Relaxed structures: GaAl2NAs2

Films of GaAl2NAs2 with (100) faces were cut to different thicknesses. Each has the bulk's composition, and bare surfaces. Indices refer to the conventional cell of the ordered crystal (Imm2). The in-plane lattice was held at the bulk's, and all atoms relaxed.

The (100) surface of GaAl2NAs2 (Imm2), 3.8 Å film, relaxed in PBE (VASP):
12
Lattice="11.3525 0 0 0 5.2191 0 0 0 14.8964" pbc="T T F"
As 3.566 3.695 5.975
As 7.787 3.695 5.975
Ga 5.676 2.711 6.782
N 0 3.617 7.304
Al 1.691 2.927 7.409
Al 9.661 2.927 7.409
Al 3.985 0.317 7.488
Al 7.368 0.317 7.488
N 5.676 1.007 7.592
Ga 0 0.102 8.114
As 2.11 1.085 8.921
As 9.242 1.085 8.921

The (100) surface of GaAl2NAs2 (Imm2), 5.7 Å film, relaxed in PBE (VASP):
18
Lattice="11.3525 0 0 0 5.2191 0 0 0 16.7923" pbc="T T F"
As 3.84 3.943 6.16
As 7.512 3.943 6.16
Al 1.664 3.008 6.804
Al 9.688 3.008 6.804
N 0 3.714 6.757
Ga 5.676 2.47 6.898
As 1.949 1.149 8.396
N 5.676 1.087 8.396
As 9.404 1.149 8.396
Ga 0 4.864 8.396
Al 4.104 5.149 8.396
Al 7.249 5.149 8.396
Ga 5.676 2.47 9.894
Al 1.664 3.008 9.988
Al 9.688 3.008 9.988
N 0 3.714 10.036
As 3.84 3.943 10.632
As 7.512 3.943 10.632

The (100) surface of GaAl2NAs2 (Imm2), 7.6 Å film, relaxed in PBE (VASP):
24
Lattice="11.3525 0 0 0 5.2191 0 0 0 18.6883" pbc="T T F"
As 3.802 3.94 6.096
As 7.551 3.94 6.096
Al 1.671 3.035 6.936
Al 9.681 3.035 6.936
N 0 3.72 6.942
Ga 5.676 2.587 6.972
Al 4.087 0.047 8.209
Al 7.266 0.047 8.209
N 5.676 1.138 8.337
As 1.905 1.183 8.472
As 9.448 1.183 8.472
Ga 0 4.849 8.52
Ga 5.676 2.239 10.168
As 3.772 3.793 10.217
As 7.581 3.793 10.217
N 0 3.747 10.351
Al 1.59 2.657 10.48
Al 9.763 2.657 10.48
N 5.676 1.111 11.747
Ga 0 5.197 11.717
Al 4.005 0.426 11.753
Al 7.348 0.426 11.753
As 1.875 1.331 12.592
As 9.478 1.331 12.592
